Relaxed structures: AgCuInGaSe4

Biaxial strain was applied to AgCuInGaSe4 in the (100) plane. Positive strain is tensile. The atoms and the rest of the lattice relaxed, so that the only stress is the imposed one.

AgCuInGaSe4 (I-4), relaxed in HSE06 (VASP):
{"group": "I-4", "cell": {"a": 5.922, "c": 11.402}, "sites": [["Ag", "2a", 0, 0, 0], ["Cu", "2d", 0, 0.5, 0.75], ["Ga", "2b", 0, 0, 0.5], ["In", "2c", 0, 0.5, 0.25], ["Se", "8g", 0.2224, 0.2446, 0.6256]]}

AgCuInGaSe4 (I-4), relaxed in PBEsol (GPAW):
{"group": "I-4", "cell": {"a": 5.842, "c": 11.389}, "sites": [["Ag", "2a", 0, 0, 0], ["Cu", "2d", 0, 0.5, 0.75], ["Ga", "2b", 0, 0, 0.5], ["In", "2c", 0, 0.5, 0.25], ["Se", "8g", 0.2226, 0.2545, 0.626]]}

AgCuInGaSe4 (I-4), relaxed in SOGGA (VASP):
{"group": "I-4", "cell": {"a": 5.816, "c": 11.315}, "sites": [["Ag", "2a", 0, 0, 0], ["Cu", "2d", 0, 0.5, 0.75], ["Ga", "2b", 0, 0, 0.5], ["In", "2c", 0, 0.5, 0.25], ["Se", "8g", 0.2212, 0.2548, 0.6256]]}

AgCuInGaSe4 (I-4), +1% biaxial strain in the (100) plane, relaxed in HSE06 (VASP):
{"group": "C2", "cell": {"a": 8.36, "b": 11.512, "c": 5.843, "beta": 134.32}, "sites": [["Ag", "2a", 0, 0.0005, 0], ["Cu", "2b", 0, 0.249, 0.5], ["Ga", "2a", 0, 0.4997, 0], ["In", "2b", 0, 0.751, 0.5], ["Se", "4c", 0.2223, 0.3744, 0.9766], ["Se", "4c", 0.2434, 0.6255, 0.466]]}

AgCuInGaSe4 (I-4), +1% biaxial strain in the (100) plane, relaxed in PBEsol (GPAW):
{"group": "C2", "cell": {"a": 8.246, "b": 11.503, "c": 5.763, "beta": 134.31}, "sites": [["Ag", "2a", 0, 0.0001, 0], ["Cu", "2b", 0, 0.2489, 0.5], ["Ga", "2a", 0, 0.5, 0], ["In", "2b", 0, 0.7511, 0.5], ["Se", "4c", 0.2222, 0.374, 0.9664], ["Se", "4c", 0.2466, 0.126, 0.5236]]}

AgCuInGaSe4 (I-4), +1% biaxial strain in the (100) plane, relaxed in r2SCAN (VASP):
{"group": "C2", "cell": {"a": 8.327, "b": 11.481, "c": 5.822, "beta": 134.32}, "sites": [["Ag", "2a", 0, 0.0003, 0], ["Cu", "2b", 0, 0.2489, 0.5], ["Ga", "2a", 0, 0.4998, 0], ["In", "2b", 0, 0.7512, 0.5], ["Se", "4c", 0.2199, 0.374, 0.9697], ["Se", "4c", 0.2477, 0.6259, 0.4682]]}

AgCuInGaSe4 (I-4), +1% biaxial strain in the (100) plane, relaxed in SOGGA (VASP):
{"group": "C2", "cell": {"a": 8.207, "b": 11.429, "c": 5.735, "beta": 134.3}, "sites": [["Ag", "2a", 0, 0, 0], ["Cu", "2b", 0, 0.2489, 0.5], ["Ga", "2a", 0, 0.5, 0], ["In", "2b", 0, 0.7512, 0.5], ["Se", "4c", 0.2207, 0.3744, 0.9646], ["Se", "4c", 0.2463, 0.1255, 0.5247]]}

AgCuInGaSe4 (I-4), +2% biaxial strain in the (100) plane, relaxed in HSE06 (VASP):
{"group": "C2", "cell": {"a": 8.348, "b": 11.626, "c": 5.766, "beta": 133.65}, "sites": [["Ag", "2a", 0, 0.0009, 0], ["Cu", "2b", 0, 0.2479, 0.5], ["Ga", "2a", 0, 0.4995, 0], ["In", "2b", 0, 0.7519, 0.5], ["Se", "4c", 0.2222, 0.3744, 0.9754], ["Se", "4c", 0.2421, 0.6254, 0.4649]]}

AgCuInGaSe4 (I-4), +2% biaxial strain in the (100) plane, relaxed in PBEsol (GPAW):
{"group": "C2", "cell": {"a": 8.23, "b": 11.617, "c": 5.682, "beta": 133.61}, "sites": [["Ag", "2a", 0, 0.0002, 0], ["Cu", "2b", 0, 0.248, 0.5], ["Ga", "2a", 0, 0.4999, 0], ["In", "2b", 0, 0.7521, 0.5], ["Se", "4c", 0.222, 0.3739, 0.9649], ["Se", "4c", 0.2475, 0.1259, 0.5244]]}

AgCuInGaSe4 (I-4), +2% biaxial strain in the (100) plane, relaxed in r2SCAN (VASP):
{"group": "C2", "cell": {"a": 8.312, "b": 11.595, "c": 5.743, "beta": 133.63}, "sites": [["Ag", "2a", 0, 0.0006, 0], ["Cu", "2b", 0, 0.2479, 0.5], ["Ga", "2a", 0, 0.4998, 0], ["In", "2b", 0, 0.7521, 0.5], ["Se", "4c", 0.2197, 0.3739, 0.9685], ["Se", "4c", 0.2467, 0.6259, 0.4673]]}

AgCuInGaSe4 (I-4), +2% biaxial strain in the (100) plane, relaxed in SOGGA (VASP):
{"group": "C2", "cell": {"a": 8.191, "b": 11.542, "c": 5.653, "beta": 133.59}, "sites": [["Ag", "2a", 0, 0.0001, 0], ["Cu", "2b", 0, 0.2478, 0.5], ["Ga", "2a", 0, 0.5, 0], ["In", "2b", 0, 0.7523, 0.5], ["Se", "4c", 0.2204, 0.3744, 0.9629], ["Se", "4c", 0.2473, 0.1255, 0.5254]]}

AgCuInGaSe4 (I-4), +3% biaxial strain in the (100) plane, relaxed in HSE06 (VASP):
{"group": "C2", "cell": {"a": 8.338, "b": 11.74, "c": 5.691, "beta": 132.99}, "sites": [["Ag", "2a", 0, 0.0013, 0], ["Cu", "2b", 0, 0.2471, 0.5], ["Ga", "2a", 0, 0.4993, 0], ["In", "2b", 0, 0.7527, 0.5], ["Se", "4c", 0.2222, 0.3744, 0.9744], ["Se", "4c", 0.2409, 0.6253, 0.4638]]}

AgCuInGaSe4 (I-4), +3% biaxial strain in the (100) plane, relaxed in PBEsol (GPAW):
{"group": "C2", "cell": {"a": 8.215, "b": 11.731, "c": 5.6, "beta": 132.91}, "sites": [["Ag", "2a", 0, 0.0003, 0], ["Cu", "2b", 0, 0.2472, 0.5], ["Ga", "2a", 0, 0.4999, 0], ["In", "2b", 0, 0.7529, 0.5], ["Se", "4c", 0.2217, 0.3739, 0.9634], ["Se", "4c", 0.2485, 0.1259, 0.5252]]}

AgCuInGaSe4 (I-4), +3% biaxial strain in the (100) plane, relaxed in r2SCAN (VASP):
{"group": "C2", "cell": {"a": 8.299, "b": 11.708, "c": 5.664, "beta": 132.94}, "sites": [["Ag", "2a", 0, 0.0009, 0], ["Cu", "2b", 0, 0.2472, 0.5], ["Ga", "2a", 0, 0.4996, 0], ["In", "2b", 0, 0.7529, 0.5], ["Se", "4c", 0.2197, 0.3739, 0.9673], ["Se", "4c", 0.2456, 0.6258, 0.4664]]}

AgCuInGaSe4 (I-4), +3% biaxial strain in the (100) plane, relaxed in SOGGA (VASP):
{"group": "C2", "cell": {"a": 8.175, "b": 11.655, "c": 5.571, "beta": 132.88}, "sites": [["Ag", "2a", 0, 0.0002, 0], ["Cu", "2b", 0, 0.247, 0.5], ["Ga", "2a", 0, 0.5, 0], ["In", "2b", 0, 0.7532, 0.5], ["Se", "4c", 0.2202, 0.3743, 0.9614], ["Se", "4c", 0.2483, 0.1255, 0.5262]]}

AgCuInGaSe4 (I-4), +3% biaxial strain in the (100) plane, other dimensions held, relaxed in HSE06 (VASP):
{"group": "C2", "cell": {"a": 8.501, "b": 11.74, "c": 5.921, "beta": 134.15}, "sites": [["Ag", "2a", 0, 0.0005, 0], ["Cu", "2b", 0, 0.249, 0.5], ["Ga", "2a", 0, 0.4997, 0], ["In", "2b", 0, 0.751, 0.5], ["Se", "4c", 0.2228, 0.3744, 0.98], ["Se", "4c", 0.2401, 0.6255, 0.4632]]}

AgCuInGaSe4 (I-4), +3% biaxial strain in the (100) plane, other dimensions held, relaxed in PBEsol (GPAW):
{"group": "C2", "cell": {"a": 8.387, "b": 11.731, "c": 5.842, "beta": 134.15}, "sites": [["Ag", "2a", 0, 0.0001, 0], ["Cu", "2b", 0, 0.249, 0.5], ["Ga", "2a", 0, 0.4999, 0], ["In", "2b", 0, 0.751, 0.5], ["Se", "4c", 0.2224, 0.374, 0.968], ["Se", "4c", 0.2482, 0.126, 0.5253]]}

AgCuInGaSe4 (I-4), +3% biaxial strain in the (100) plane, other dimensions held, relaxed in r2SCAN (VASP):
{"group": "C2", "cell": {"a": 8.468, "b": 11.708, "c": 5.899, "beta": 134.15}, "sites": [["Ag", "2a", 0, 0.0003, 0], ["Cu", "2b", 0, 0.2487, 0.5], ["Ga", "2a", 0, 0.4998, 0], ["In", "2b", 0, 0.7512, 0.5], ["Se", "4c", 0.22, 0.374, 0.9718], ["Se", "4c", 0.2453, 0.626, 0.466]]}

AgCuInGaSe4 (I-4), +3% biaxial strain in the (100) plane, other dimensions held, relaxed in SOGGA (VASP):
{"group": "C2", "cell": {"a": 8.349, "b": 11.655, "c": 5.816, "beta": 134.15}, "sites": [["Ag", "2a", 0, 0, 0], ["Cu", "2b", 0, 0.2489, 0.5], ["Ga", "2a", 0, 0.5, 0], ["In", "2b", 0, 0.7512, 0.5], ["Se", "4c", 0.221, 0.3743, 0.9661], ["Se", "4c", 0.2477, 0.1257, 0.526]]}
